Relaxed structures: GeAs2Te4

The Ge and As atoms of GeAs2Te4 were arranged in different patterns on the sites that they share. All patterns used one cell of 14 atoms with 6 of these sites, and the atoms and the lattice relaxed.

GeAs2Te4 (R-3m), R-3m order with 40% unlike pairs, relaxed in r2SCAN+rVV10 (VASP):
{"group": "R-3m", "cell": {"a": 4.095, "c": 40.096}, "sites": [["As", "6c", 0, 0, 0.423], ["Ge", "3a", 0, 0, 0], ["Te", "6c", 0, 0, 0.1286], ["Te", "6c", 0, 0, 0.2899]]}

GeAs2Te4 (R-3m), R-3m order with 40% unlike pairs, relaxed in rev-vdW-DF2 (VASP):
{"group": "R-3m", "cell": {"a": 4.13, "c": 39.457}, "sites": [["As", "6c", 0, 0, 0.425], ["Ge", "3a", 0, 0, 0], ["Te", "6c", 0, 0, 0.1316], ["Te", "6c", 0, 0, 0.2887]]}

GeAs2Te4 (R3m), R3m order with 30% unlike pairs, relaxed in rev-vdW-DF2 (VASP):
{"group": "R3m", "cell": {"a": 4.125, "c": 79.457}, "sites": [["As", "3a", 0, 0, 0.2131], ["As", "3a", 0, 0, 0.2874], ["As", "3a", 0, 0, 0.5003], ["As", "3a", 0, 0, 0.7119], ["Ge", "3a", 0, 0, 0.7862], ["Ge", "3a", 0, 0, 0.9997], ["Te", "3a", 0, 0, 0.0649], ["Te", "3a", 0, 0, 0.1468], ["Te", "3a", 0, 0, 0.3549], ["Te", "3a", 0, 0, 0.4341], ["Te", "3a", 0, 0, 0.5663], ["Te", "3a", 0, 0, 0.6439], ["Te", "3a", 0, 0, 0.8563], ["Te", "3a", 0, 0, 0.9341]]}

GeAs2Te4 (R-3m), R-3m order with 20% unlike pairs, relaxed in r2SCAN+rVV10 (VASP):
{"group": "R-3m", "cell": {"a": 4.08, "c": 81.595}, "sites": [["As", "6c", 0, 0, 0.2495], ["As", "6c", 0, 0, 0.4621], ["Ge", "6c", 0, 0, 0.0377], ["Te", "6c", 0, 0, 0.1062], ["Te", "6c", 0, 0, 0.1853], ["Te", "6c", 0, 0, 0.3136], ["Te", "6c", 0, 0, 0.3977]]}

GeAs2Te4 (R-3m), R-3m order with 20% unlike pairs, relaxed in rev-vdW-DF2 (VASP):
{"group": "R-3m", "cell": {"a": 4.117, "c": 80.291}, "sites": [["As", "6c", 0, 0, 0.2493], ["As", "6c", 0, 0, 0.463], ["Ge", "6c", 0, 0, 0.037], ["Te", "6c", 0, 0, 0.1067], ["Te", "6c", 0, 0, 0.1838], ["Te", "6c", 0, 0, 0.3149], ["Te", "6c", 0, 0, 0.3975]]}

GeAs2Te4 (R3m), R3m order with 20% unlike pairs, relaxed in r2SCAN+rVV10 (VASP):
{"group": "R3m", "cell": {"a": 4.082, "c": 40.785}, "sites": [["As", "3a", 0, 0, 0.4228], ["As", "3a", 0, 0, 0.9996], ["Ge", "3a", 0, 0, 0.5741], ["Te", "3a", 0, 0, 0.1278], ["Te", "3a", 0, 0, 0.2938], ["Te", "3a", 0, 0, 0.7106], ["Te", "3a", 0, 0, 0.8713]]}

GeAs2Te4 (R3m), R3m order with 20% unlike pairs, relaxed in rev-vdW-DF2 (VASP):
{"group": "R3m", "cell": {"a": 4.121, "c": 40.0}, "sites": [["As", "3a", 0, 0, 0.4249], ["As", "3a", 0, 0, 0.9999], ["Ge", "3a", 0, 0, 0.5721], ["Te", "3a", 0, 0, 0.1309], ["Te", "3a", 0, 0, 0.293], ["Te", "3a", 0, 0, 0.7114], ["Te", "3a", 0, 0, 0.868]]}
